Relaxed structures: HfMoSb4

One point defect at a time was put into HfMoSb4: Sb vacancy (next to 1 Hf, 2 Mo and 3 Sb); Mo-on-Hf antisite; Sb interstitial. The perfect cell has 48 atoms. Its lattice was held, and the atoms relaxed.

HfMoSb4 (Cm), relaxed in r2SCAN:
{"group": "Cm", "cell": {"a": 10.312, "b": 3.668, "c": 8.439, "beta": 119.68}, "sites": [["Hf", "2a", 0.4998, 0.5, 0.9996], ["Mo", "2a", 0.1963, 0.5, 0.6173], ["Sb", "2a", 0.0053, 0, 0.3556], ["Sb", "2a", 0.2079, 0.5, 0.2869], ["Sb", "2a", 0.244, 0, 0.9031], ["Sb", "2a", 0.4394, 0, 0.6927]]}

HfMoSb4 (Cm), relaxed in PBEsol:
{"group": "Cm", "cell": {"a": 10.258, "b": 3.611, "c": 8.346, "beta": 119.63}, "sites": [["Hf", "2a", 0.4992, 0.5, 0.9987], ["Mo", "2a", 0.1967, 0.5, 0.6183], ["Sb", "2a", 0.0051, 0, 0.3557], ["Sb", "2a", 0.2082, 0.5, 0.2862], ["Sb", "2a", 0.2445, 0, 0.9073], ["Sb", "2a", 0.439, 0, 0.6891]]}

HfMoSb4 (Cm), relaxed in r2SCAN+D3(BJ):
{"group": "Cm", "cell": {"a": 10.26, "b": 3.639, "c": 8.386, "beta": 119.66}, "sites": [["Hf", "2a", 0.4999, 0.5, 0.9997], ["Mo", "2a", 0.1962, 0.5, 0.6174], ["Sb", "2a", 0.0047, 0, 0.3551], ["Sb", "2a", 0.2082, 0.5, 0.2867], ["Sb", "2a", 0.2442, 0, 0.9047], ["Sb", "2a", 0.4395, 0, 0.6917]]}

HfMoSb4 (Cm), relaxed in r2SCAN0:
{"group": "Cm", "cell": {"a": 10.229, "b": 3.627, "c": 8.386, "beta": 119.48}, "sites": [["Hf", "2a", 0.0008, 0, 0.0012], ["Mo", "2a", 0.1956, 0.5, 0.6169], ["Sb", "2a", 0.0051, 0, 0.3559], ["Sb", "2a", 0.21, 0.5, 0.2885], ["Sb", "2a", 0.243, 0, 0.9016], ["Sb", "2a", 0.4381, 0, 0.6912]]}

HfMoSb4 (Cm), relaxed in HSE06:
{"group": "Cm", "cell": {"a": 10.266, "b": 3.629, "c": 8.39, "beta": 119.53}, "sites": [["Hf", "2a", 0.0005, 0, 0.0005], ["Mo", "2a", 0.1958, 0.5, 0.6174], ["Sb", "2a", 0.0052, 0, 0.3561], ["Sb", "2a", 0.2099, 0.5, 0.2885], ["Sb", "2a", 0.2434, 0, 0.9033], ["Sb", "2a", 0.438, 0, 0.6896]]}

A neutral Sb vacancy (next to 1 Hf, 2 Mo and 3 Sb) in HfMoSb4 (Cm), 48-atom cell, relaxed in r2SCAN:
47
Lattice="10.3123 0 -0.0001 4.1782 7.3368 -7.3315 -4.1782 7.3368 7.3315" pbc="T T T"
Hf 4.171 7.337 -7.321
Sb 11.564 7.337 -6.58
Sb 3.493 5.514 -5.059
Sb 8.687 7.337 -5.082
Sb 3.493 9.159 -5.059
Mo 10.803 5.449 -4.61
Mo 10.803 9.224 -4.61
Mo 5.727 7.337 -4.55
Sb 11.751 3.739 -2.631
Sb 6.618 5.57 -2.602
Sb 6.618 9.103 -2.602
Sb 11.751 10.935 -2.631
Sb 4.232 3.715 -2.105
Sb 9.508 5.647 -2.139
Sb 4.073 7.337 -2.121
Sb 9.508 9.026 -2.139
Sb 4.232 10.958 -2.105
Hf 5.155 1.864 0.009
Hf 10.311 3.701 0.001
Hf 5.152 5.543 0.008
Hf 5.152 9.13 0.008
Hf -0.002 10.973 0.001
Hf 5.155 12.809 0.009
Hf 0.011 7.337 0.084
Sb 2.229 1.841 0.696
Sb 7.383 3.697 0.664
Sb 2.237 5.509 0.726
Sb 2.237 9.164 0.726
Sb 7.383 10.977 0.664
Sb 2.229 12.833 0.696
Sb 7.405 7.337 0.751
Sb 4.481 3.673 2.246
Sb 4.481 11.001 2.246
Sb -0.668 5.48 2.282
Sb 4.491 7.337 2.281
Sb -0.668 9.193 2.282
Mo 1.53 3.645 2.811
Mo 6.681 5.481 2.811
Mo 1.522 7.337 2.827
Mo 6.681 9.192 2.811
Mo 1.53 11.029 2.811
Sb 2.413 5.491 4.73
Sb 7.563 7.337 4.717
Sb 2.413 9.183 4.73
Sb 0.031 7.337 5.245
Sb 5.191 5.474 5.25
Sb 5.191 9.2 5.25

A neutral Sb vacancy (next to 1 Hf, 2 Mo and 3 Sb) in HfMoSb4 (Cm), 48-atom cell, relaxed in PBEsol:
47
Lattice="10.2577 0 0.0206 4.1414 7.2212 -7.2463 -4.1414 7.2212 7.2463" pbc="T T T"
Hf 4.139 7.221 -7.231
Sb 11.502 7.221 -6.545
Sb 3.457 5.43 -4.976
Sb 8.609 7.221 -4.999
Sb 3.457 9.013 -4.976
Mo 10.748 5.384 -4.547
Mo 5.683 7.221 -4.498
Mo 10.748 9.059 -4.547
Sb 11.687 3.691 -2.579
Sb 11.687 10.751 -2.579
Sb 6.565 5.492 -2.549
Sb 6.565 8.95 -2.549
Sb 4.196 3.663 -2.066
Sb 9.427 5.579 -2.105
Sb 3.96 7.221 -2.08
Sb 9.427 8.863 -2.105
Sb 4.196 10.779 -2.066
Hf 5.133 1.834 0.025
Hf 0.006 3.65 0.011
Hf 5.132 5.46 0.03
Hf 5.132 8.983 0.03
Hf 0.006 10.793 0.011
Hf 5.133 12.608 0.025
Hf 0.031 7.221 0.087
Sb 7.36 3.636 0.646
Sb 7.36 10.806 0.646
Sb 2.23 1.812 0.66
Sb 2.247 5.417 0.695
Sb 7.39 7.221 0.731
Sb 2.247 9.026 0.695
Sb 2.23 12.631 0.66
Sb 4.457 3.61 2.258
Sb -0.662 5.394 2.289
Sb 4.469 7.221 2.299
Sb -0.662 9.048 2.289
Sb 4.457 10.833 2.258
Mo 1.529 3.578 2.779
Mo 6.659 5.392 2.789
Mo 1.527 7.221 2.791
Mo 6.659 9.051 2.789
Mo 1.529 10.865 2.779
Sb 2.411 5.401 4.684
Sb 7.535 7.221 4.683
Sb 2.411 9.042 4.684
Sb 5.17 5.377 5.207
Sb 0.037 7.221 5.191
Sb 5.17 9.065 5.207

A neutral Sb vacancy (next to 1 Hf, 2 Mo and 3 Sb) in HfMoSb4 (Cm), 48-atom cell, relaxed in r2SCAN+D3(BJ):
47
Lattice="10.2597 0 0.0049 4.1534 7.2776 -7.2849 -4.1534 7.2776 7.2849" pbc="T T T"
Hf 4.147 7.278 -7.274
Sb 11.508 7.278 -6.552
Sb 3.468 5.471 -5.017
Sb 8.633 7.278 -5.041
Sb 3.468 9.084 -5.017
Mo 10.752 5.414 -4.574
Mo 10.752 9.141 -4.574
Mo 5.694 7.278 -4.519
Sb 11.695 3.713 -2.604
Sb 6.581 5.53 -2.575
Sb 6.581 9.026 -2.575
Sb 11.695 10.842 -2.604
Sb 4.205 3.685 -2.087
Sb 9.446 5.603 -2.123
Sb 3.999 7.278 -2.106
Sb 9.446 8.953 -2.123
Sb 4.205 10.87 -2.087
Hf 5.129 1.849 0.012
Hf -0.001 3.672 0.001
Hf 5.125 5.501 0.01
Hf 5.125 9.054 0.01
Hf -0.001 10.883 0.001
Hf 5.129 12.707 0.012
Hf 0.017 7.278 0.076
Sb 2.223 1.826 0.681
Sb 7.351 3.665 0.653
Sb 2.233 5.464 0.71
Sb 7.375 7.278 0.736
Sb 2.233 9.091 0.71
Sb 7.351 10.89 0.653
Sb 2.223 12.729 0.681
Sb 4.457 3.642 2.242
Sb 4.457 10.913 2.242
Sb -0.665 5.438 2.275
Sb 4.468 7.278 2.28
Sb -0.665 9.117 2.275
Mo 1.527 3.614 2.795
Mo 6.653 5.437 2.796
Mo 1.522 7.278 2.809
Mo 6.653 9.118 2.796
Mo 1.527 10.941 2.795
Sb 2.408 5.445 4.705
Sb 7.533 7.278 4.696
Sb 2.408 9.11 4.705
Sb 5.166 5.428 5.222
Sb 0.032 7.278 5.215
Sb 5.166 9.128 5.222

A neutral Sb vacancy (next to 1 Hf, 2 Mo and 3 Sb) in HfMoSb4 (Cm), 48-atom cell, relaxed in HSE06:
47
Lattice="10.2663 0 0.0175 4.1471 7.2582 -7.293 -4.1471 7.2582 7.293" pbc="T T T"
Hf 14.407 7.258 -7.267
Sb 11.51 7.258 -6.541
Sb 3.469 5.457 -5.011
Sb 8.633 7.258 -5.026
Sb 3.469 9.06 -5.011
Mo 10.747 5.398 -4.572
Mo 10.747 9.118 -4.572
Mo 5.694 7.258 -4.521
Sb 11.693 3.702 -2.608
Sb 6.579 5.512 -2.583
Sb 6.579 9.004 -2.583
Sb 11.693 10.814 -2.608
Sb 4.197 3.679 -2.097
Sb 9.438 5.582 -2.128
Sb 3.997 7.258 -2.108
Sb 9.438 8.934 -2.128
Sb 4.197 10.838 -2.097
Hf 5.133 1.848 0.018
Hf 10.265 3.662 0.014
Hf 5.134 5.485 0.019
Hf 5.134 9.031 0.019
Hf 10.265 10.854 0.014
Hf 5.133 12.669 0.018
Hf 0.02 7.258 0.069
Sb 2.23 1.82 0.698
Sb 7.365 3.654 0.678
Sb 2.241 5.445 0.731
Sb 2.241 9.071 0.731
Sb 7.365 10.862 0.678
Sb 2.23 12.697 0.698
Sb 7.39 7.258 0.759
Sb 4.467 3.631 2.266
Sb -0.659 5.422 2.291
Sb 4.478 7.258 2.302
Sb -0.659 9.095 2.291
Sb 4.467 10.885 2.266
Mo 1.532 3.605 2.799
Mo 6.664 5.421 2.808
Mo 1.526 7.258 2.815
Mo 6.664 9.096 2.808
Mo 1.532 10.911 2.799
Sb 2.411 5.429 4.705
Sb 7.542 7.258 4.702
Sb 2.411 9.088 4.705
Sb 5.17 5.416 5.222
Sb 0.03 7.258 5.212
Sb 5.17 9.1 5.222

A neutral Mo-on-Hf antisite in HfMoSb4 (Cm), 48-atom cell, relaxed in r2SCAN:
48
Lattice="10.3123 0 -0.0001 4.1782 7.3368 -7.3315 -4.1782 7.3368 7.3315" pbc="T T T"
Sb 11.615 7.337 -6.67
Sb 3.524 5.595 -5.135
Sb 8.687 7.337 -5.088
Sb 3.524 9.079 -5.135
Mo 10.875 5.587 -4.538
Mo 5.699 7.337 -4.53
Mo 10.875 9.086 -4.538
Sb 11.731 3.672 -2.647
Sb 6.592 5.507 -2.614
Sb 11.766 7.337 -2.577
Sb 6.592 9.166 -2.614
Sb 11.731 11.002 -2.647
Sb 4.206 3.693 -2.12
Sb 9.373 5.523 -2.095
Sb 4.223 7.337 -2.097
Sb 9.373 9.15 -2.095
Sb 4.206 10.981 -2.12
Hf 5.157 1.836 -0.007
Hf -0.008 3.674 0.013
Hf 5.16 5.508 0.009
Hf -0.002 7.337 0.004
Hf 5.16 9.166 0.009
Hf -0.008 10.999 0.013
Hf 5.157 12.838 -0.007
Sb 2.183 1.768 0.653
Sb 2.231 5.505 0.706
Sb 7.398 7.337 0.707
Sb 2.231 9.169 0.706
Sb 2.183 12.905 0.653
Sb 7.389 3.673 0.751
Sb 7.389 11.001 0.751
Sb 4.513 3.667 2.265
Sb -0.672 5.517 2.254
Sb 4.471 7.337 2.254
Sb -0.672 9.156 2.254
Sb 4.513 11.006 2.265
Mo 1.541 3.655 2.791
Mo 6.675 5.585 2.838
Mo 1.534 7.337 2.823
Mo 6.675 9.088 2.838
Mo 1.541 11.019 2.791
Sb 2.414 5.492 4.72
Sb 2.414 9.182 4.72
Sb 7.56 7.337 4.804
Sb 0.049 7.337 5.241
Sb 5.203 5.529 5.312
Sb 5.203 9.145 5.312
Mo -4.16 7.337 7.301

A neutral Mo-on-Hf antisite in HfMoSb4 (Cm), 48-atom cell, relaxed in PBEsol:
48
Lattice="10.2577 0 0.0206 4.1414 7.2212 -7.2463 -4.1414 7.2212 7.2463" pbc="T T T"
Sb 11.554 7.221 -6.594
Sb 3.484 5.491 -5.049
Sb 8.616 7.221 -4.988
Sb 3.484 8.952 -5.049
Mo 10.808 5.473 -4.475
Mo 5.651 7.221 -4.486
Mo 10.808 8.969 -4.475
Sb 11.671 3.616 -2.583
Sb 6.552 5.425 -2.573
Sb 6.552 9.017 -2.573
Sb 11.671 10.826 -2.583
Sb 11.694 7.221 -2.531
Sb 4.178 3.629 -2.087
Sb 9.311 5.434 -2.053
Sb 4.186 7.221 -2.067
Sb 9.311 9.009 -2.053
Sb 4.178 10.814 -2.087
Hf 5.131 1.808 0.012
Hf -0.004 3.617 0.018
Hf 5.134 5.42 0.025
Hf 0.002 7.221 0.015
Hf 5.134 9.023 0.025
Hf -0.004 10.825 0.018
Hf 5.131 12.635 0.012
Sb 2.187 1.751 0.619
Sb 2.187 12.691 0.619
Sb 7.363 3.62 0.716
Sb 2.234 5.418 0.672
Sb 7.372 7.221 0.698
Sb 2.234 9.024 0.672
Sb 7.363 10.822 0.716
Sb 4.473 3.609 2.272
Sb -0.67 5.426 2.259
Sb 4.444 7.221 2.266
Sb -0.67 9.016 2.259
Sb 4.473 10.834 2.272
Mo 1.544 3.601 2.762
Mo 6.646 5.473 2.815
Mo 1.531 7.221 2.787
Mo 6.646 8.969 2.815
Mo 1.544 10.841 2.762
Sb 2.417 5.409 4.677
Sb 2.417 9.033 4.677
Sb 7.532 7.221 4.765
Sb 0.054 7.221 5.187
Sb 5.181 5.437 5.269
Sb 5.181 9.005 5.269
Mo 6.128 7.221 7.242

A neutral Mo-on-Hf antisite in HfMoSb4 (Cm), 48-atom cell, relaxed in r2SCAN+D3(BJ):
48
Lattice="10.2597 0 0.0049 4.1534 7.2776 -7.2849 -4.1534 7.2776 7.2849" pbc="T T T"
Sb 11.556 7.278 -6.633
Sb 3.499 5.545 -5.094
Sb 3.499 9.01 -5.094
Sb 8.633 7.278 -5.044
Mo 10.82 5.537 -4.506
Mo 5.671 7.278 -4.501
Mo 10.82 9.018 -4.506
Sb 11.676 3.643 -2.619
Sb 6.561 5.463 -2.591
Sb 11.706 7.278 -2.553
Sb 6.561 9.092 -2.591
Sb 11.676 10.913 -2.619
Sb 4.18 3.662 -2.102
Sb 9.319 5.478 -2.076
Sb 4.195 7.278 -2.081
Sb 9.319 9.077 -2.076
Sb 4.18 10.893 -2.102
Hf 5.13 1.821 -0.004
Hf -0.008 3.645 0.012
Hf 5.133 5.463 0.011
Hf -0.003 7.278 0.005
Hf 5.133 9.092 0.011
Hf -0.008 10.91 0.012
Hf 5.13 12.735 -0.004
Sb 2.178 1.757 0.638
Sb 2.178 12.798 0.638
Sb 7.357 3.644 0.735
Sb 2.224 5.462 0.69
Sb 7.364 7.278 0.696
Sb 2.224 9.094 0.69
Sb 7.357 10.911 0.735
Sb -0.672 5.472 2.249
Sb 4.445 7.278 2.25
Sb -0.672 9.083 2.249
Sb 4.486 3.637 2.261
Sb 4.486 10.918 2.261
Mo 1.536 3.626 2.774
Mo 6.644 5.536 2.822
Mo 1.53 7.278 2.806
Mo 6.644 9.02 2.822
Mo 1.536 10.93 2.774
Sb 2.408 5.448 4.696
Sb 2.408 9.107 4.696
Sb 7.526 7.278 4.78
Sb 0.046 7.278 5.209
Sb 5.174 5.483 5.282
Sb 5.174 9.073 5.282
Mo 6.121 7.278 7.26

A neutral Mo-on-Hf antisite in HfMoSb4 (Cm), 48-atom cell, relaxed in r2SCAN0:
48
Lattice="10.2292 0 0.0121 4.1359 7.2535 -7.2954 -4.1359 7.2535 7.2954" pbc="T T T"
Sb 11.528 7.254 -6.608
Sb 3.497 5.534 -5.103
Sb 3.497 8.973 -5.103
Sb 8.616 7.254 -5.044
Mo 10.784 5.502 -4.504
Mo 5.654 7.254 -4.5
Mo 10.784 9.005 -4.504
Sb 11.643 3.631 -2.612
Sb 6.537 5.447 -2.599
Sb 11.659 7.254 -2.564
Sb 6.537 9.061 -2.599
Sb 11.643 10.876 -2.612
Sb 4.164 3.652 -2.123
Sb 9.28 5.455 -2.096
Sb 4.167 7.254 -2.102
Sb 9.28 9.052 -2.096
Sb 4.164 10.855 -2.123
Hf 5.112 1.817 -0.011
Hf 10.223 3.64 0.02
Hf 5.116 5.445 0.009
Hf 10.219 7.254 -0.007
Hf 5.116 9.062 0.009
Hf 10.223 10.867 0.02
Hf 5.112 12.69 -0.011
Sb 2.159 1.74 0.652
Sb 2.216 5.457 0.715
Sb 7.344 7.254 0.729
Sb 2.216 9.05 0.715
Sb 2.159 12.767 0.652
Sb 7.34 3.634 0.76
Sb 7.34 10.873 0.76
Sb 4.478 3.625 2.272
Sb -0.657 5.466 2.259
Sb 4.449 7.254 2.269
Sb -0.657 9.041 2.259
Sb 4.478 10.882 2.272
Mo 1.538 3.62 2.787
Mo 6.629 5.506 2.839
Mo 1.533 7.254 2.827
Mo 6.629 9.001 2.839
Mo 1.538 10.887 2.787
Sb 2.406 5.434 4.706
Sb 2.406 9.073 4.706
Sb 7.5 7.254 4.794
Sb 0.038 7.254 5.201
Sb 5.157 5.462 5.288
Sb 5.157 9.045 5.288
Mo 6.095 7.254 7.265

A neutral Mo-on-Hf antisite in HfMoSb4 (Cm), 48-atom cell, relaxed in HSE06:
48
Lattice="10.2663 0 0.0175 4.1471 7.2582 -7.293 -4.1471 7.2582 7.293" pbc="T T T"
Sb 11.569 7.258 -6.625
Sb 3.5 5.536 -5.089
Sb 3.5 8.98 -5.089
Sb 8.637 7.258 -5.029
Mo 10.822 5.524 -4.502
Mo 5.672 7.258 -4.502
Mo 10.822 8.992 -4.502
Sb 11.678 3.634 -2.618
Sb 6.56 5.448 -2.597
Sb 11.708 7.258 -2.553
Sb 6.56 9.068 -2.597
Sb 11.678 10.883 -2.618
Sb 4.173 3.654 -2.121
Sb 9.314 5.464 -2.089
Sb 4.186 7.258 -2.097
Sb 9.314 9.053 -2.089
Sb 4.173 10.863 -2.121
Hf 5.132 1.818 -0.001
Hf 10.258 3.64 0.028
Hf 5.136 5.447 0.017
Hf 10.261 7.258 0.01
Hf 5.136 9.07 0.017
Hf 10.258 10.877 0.028
Hf 5.132 12.699 -0.001
Sb 2.174 1.744 0.643
Sb 2.174 12.772 0.643
Sb 2.229 5.454 0.705
Sb 7.375 7.258 0.715
Sb 2.229 9.063 0.705
Sb 7.368 3.635 0.76
Sb 7.368 10.881 0.76
Sb 4.496 3.627 2.288
Sb -0.664 5.467 2.269
Sb 4.456 7.258 2.278
Sb -0.664 9.05 2.269
Sb 4.496 10.889 2.288
Mo 1.542 3.619 2.782
Mo 6.654 5.527 2.839
Mo 1.539 7.258 2.82
Mo 6.654 8.989 2.839
Mo 1.542 10.897 2.782
Sb 2.416 5.434 4.704
Sb 2.416 9.082 4.704
Sb 7.536 7.258 4.803
Sb 0.046 7.258 5.201
Sb 5.179 5.469 5.291
Sb 5.179 9.047 5.291
Mo 6.125 7.258 7.276

A neutral Sb interstitial in HfMoSb4 (Cm), 48-atom cell, relaxed in r2SCAN:
49
Lattice="10.3123 0 -0.0001 4.1782 7.3368 -7.3315 -4.1782 7.3368 7.3315" pbc="T T T"
Sb 11.557 7.331 -6.704
Sb 3.436 9.262 -5.177
Sb 3.443 5.738 -5.09
Sb 8.659 7.411 -5.129
Mo 10.87 5.627 -4.565
Mo 5.635 7.65 -4.614
Mo 10.839 9.196 -4.594
Sb 11.704 3.668 -2.74
Sb 11.714 7.404 -2.656
Sb 6.627 6.169 -2.644
Sb 6.553 9.321 -2.59
Sb 11.679 11.005 -2.618
Mo 7.145 3.668 -2.379
Sb 9.359 5.539 -2.185
Sb 4.133 7.498 -2.108
Sb 9.347 9.207 -2.099
Sb 4.117 11.005 -2.086
Sb 4.187 3.668 -1.978
Hf 5.152 1.768 -0.131
Hf 10.26 3.668 -0.139
Hf 5.152 5.569 -0.131
Hf 10.299 7.287 -0.053
Hf 5.095 9.234 0.059
Hf 0.015 11.005 0.08
Hf 5.095 12.777 0.059
Sb 7.34 3.668 0.537
Sb 2.23 1.91 0.571
Sb 2.23 5.427 0.571
Sb 7.378 7.342 0.627
Sb 2.219 8.963 0.613
Sb 2.219 13.047 0.613
Sb 7.393 11.005 0.781
Sb 4.498 3.668 2.13
Sb -0.742 5.411 2.154
Sb 4.481 7.263 2.202
Sb -0.736 8.936 2.241
Sb 4.649 11.005 2.463
Mo 1.466 3.668 2.74
Mo 6.66 5.478 2.738
Mo 1.456 7.023 2.718
Sb 1.375 11.005 2.713
Mo 6.692 9.047 2.766
Sb 2.374 5.353 4.742
Sb 7.536 7.269 4.676
Sb 2.449 8.505 4.688
Sb 5.18 9.135 5.147
Sb 5.168 5.467 5.233
Sb -0.045 7.175 5.224
Hf 6.121 7.387 7.279

A neutral Sb interstitial in HfMoSb4 (Cm), 48-atom cell, relaxed in PBEsol (doubtful: a reported test of magnetic order or of stability may not show what is said of it):
49
Lattice="10.2577 0 0.0206 4.1414 7.2212 -7.2463 -4.1414 7.2212 7.2463" pbc="T T T"
Sb 11.494 7.217 -6.638
Sb 3.384 9.115 -5.087
Sb 3.405 5.639 -4.999
Sb 8.59 7.298 -5.032
Mo 5.584 7.532 -4.572
Mo 10.804 5.542 -4.506
Mo 10.761 9.067 -4.523
Sb 11.644 3.611 -2.689
Sb 6.594 6.091 -2.602
Sb 11.643 7.299 -2.604
Sb 6.507 9.182 -2.553
Sb 11.603 10.832 -2.556
Mo 7.13 3.611 -2.309
Sb 9.311 5.455 -2.139
Sb 4.097 7.38 -2.078
Sb 4.077 10.832 -2.051
Sb 4.166 3.611 -1.981
Sb 9.274 9.061 -2.042
Hf 5.134 1.746 -0.117
Hf 10.206 3.611 -0.111
Hf 5.134 5.476 -0.117
Hf 10.242 0.05 -0.023
Hf 10.242 7.171 -0.023
Hf 5.073 9.087 0.076
Hf 0.019 10.832 0.103
Hf 5.073 12.577 0.076
Sb 2.231 1.875 0.523
Sb 7.317 3.611 0.542
Sb 2.231 5.346 0.523
Sb 7.353 7.225 0.608
Sb 2.222 8.819 0.58
Sb 2.222 12.845 0.58
Sb 7.371 10.832 0.761
Sb 4.451 3.611 2.133
Sb -0.757 5.327 2.159
Sb 4.448 7.144 2.214
Sb -0.736 8.803 2.248
Sb 4.627 10.832 2.458
Mo 1.452 3.611 2.697
Mo 6.619 5.376 2.723
Mo 1.442 6.91 2.674
Mo 6.662 8.9 2.74
Sb 1.445 10.832 2.682
Sb 7.502 7.144 4.642
Sb 2.453 8.351 4.644
Sb 2.366 5.261 4.693
Sb 5.17 8.987 5.108
Sb 5.133 5.381 5.204
Sb -0.045 7.062 5.169

A neutral Sb interstitial in HfMoSb4 (Cm), 48-atom cell, relaxed in r2SCAN+D3(BJ):
49
Lattice="10.2597 0 0.0049 4.1534 7.2776 -7.2849 -4.1534 7.2776 7.2849" pbc="T T T"
Sb 11.498 7.27 -6.666
Sb 8.606 7.349 -5.087
Sb 3.408 9.188 -5.136
Sb 3.421 5.687 -5.048
Mo 5.604 7.588 -4.589
Mo 10.779 9.126 -4.56
Mo 10.816 5.572 -4.533
Sb 11.649 3.639 -2.708
Sb 6.6 6.13 -2.62
Sb 11.655 7.345 -2.632
Sb 6.521 9.248 -2.568
Sb 11.62 10.916 -2.59
Mo 7.117 3.639 -2.349
Sb 9.311 5.497 -2.165
Sb 4.106 7.436 -2.096
Sb 9.292 9.135 -2.079
Sb 4.09 10.916 -2.072
Sb 4.161 3.639 -1.971
Hf 5.127 1.753 -0.13
Hf 10.207 3.639 -0.131
Hf 5.127 5.525 -0.13
Hf 10.244 7.231 -0.047
Hf 5.068 9.16 0.06
Hf 0.017 10.916 0.081
Hf 5.068 12.673 0.06
Sb 7.307 3.639 0.539
Sb 2.224 1.892 0.551
Sb 2.224 5.386 0.551
Sb 7.345 7.286 0.619
Sb 2.211 8.896 0.6
Sb 2.211 12.937 0.6
Sb 7.361 10.916 0.764
Sb 4.464 3.639 2.121
Sb -0.745 5.368 2.149
Sb 4.452 7.206 2.198
Sb -0.732 8.868 2.237
Sb 4.615 10.916 2.452
Mo 1.463 3.639 2.719
Mo 6.625 5.429 2.725
Mo 1.451 6.967 2.696
Sb 1.373 10.916 2.703
Mo 6.662 8.983 2.752
Sb 2.368 5.308 4.716
Sb 7.501 7.21 4.653
Sb 2.446 8.425 4.665
Sb 5.157 9.059 5.12
Sb 5.139 5.421 5.206
Sb -0.047 7.119 5.189
Hf 6.091 7.325 7.238

A neutral Sb interstitial in HfMoSb4 (Cm), 48-atom cell, relaxed in HSE06:
49
Lattice="10.2663 0 0.0175 4.1471 7.2582 -7.293 -4.1471 7.2582 7.293" pbc="T T T"
Sb 11.502 7.254 -6.654
Sb 8.613 7.335 -5.064
Sb 3.411 9.167 -5.118
Sb 3.419 5.678 -5.04
Mo 5.603 7.57 -4.585
Mo 10.785 9.109 -4.553
Mo 10.816 5.553 -4.529
Sb 11.645 3.629 -2.705
Sb 6.584 6.105 -2.625
Sb 11.657 7.323 -2.634
Sb 6.526 9.223 -2.576
Sb 11.625 10.887 -2.584
Mo 7.114 3.629 -2.364
Sb 9.303 5.486 -2.172
Sb 4.101 7.428 -2.107
Sb 9.289 9.108 -2.088
Sb 4.082 10.887 -2.089
Sb 4.156 3.629 -1.989
Hf 5.132 1.75 -0.126
Hf 10.216 3.629 -0.12
Hf 5.132 5.508 -0.126
Hf 10.248 0.054 -0.038
Hf 10.248 7.204 -0.038
Hf 5.07 9.136 0.062
Hf 0.013 10.887 0.087
Hf 5.07 12.639 0.062
Sb 2.232 1.887 0.57
Sb 7.321 3.629 0.552
Sb 2.232 5.371 0.57
Sb 7.355 7.263 0.639
Sb 2.216 8.856 0.614
Sb 2.216 12.918 0.614
Sb 7.369 10.887 0.782
Sb 4.476 3.629 2.145
Sb -0.736 5.35 2.175
Sb 4.466 7.181 2.229
Sb -0.728 8.838 2.253
Sb 4.619 10.887 2.473
Mo 1.468 3.629 2.736
Mo 6.638 5.408 2.74
Mo 1.456 6.946 2.708
Sb 1.397 10.887 2.698
Mo 6.669 8.964 2.764
Sb 2.379 5.294 4.717
Sb 7.51 7.193 4.659
Sb 2.437 8.412 4.668
Sb 5.156 9.031 5.121
Sb 5.142 5.409 5.205
Sb -0.047 7.089 5.186
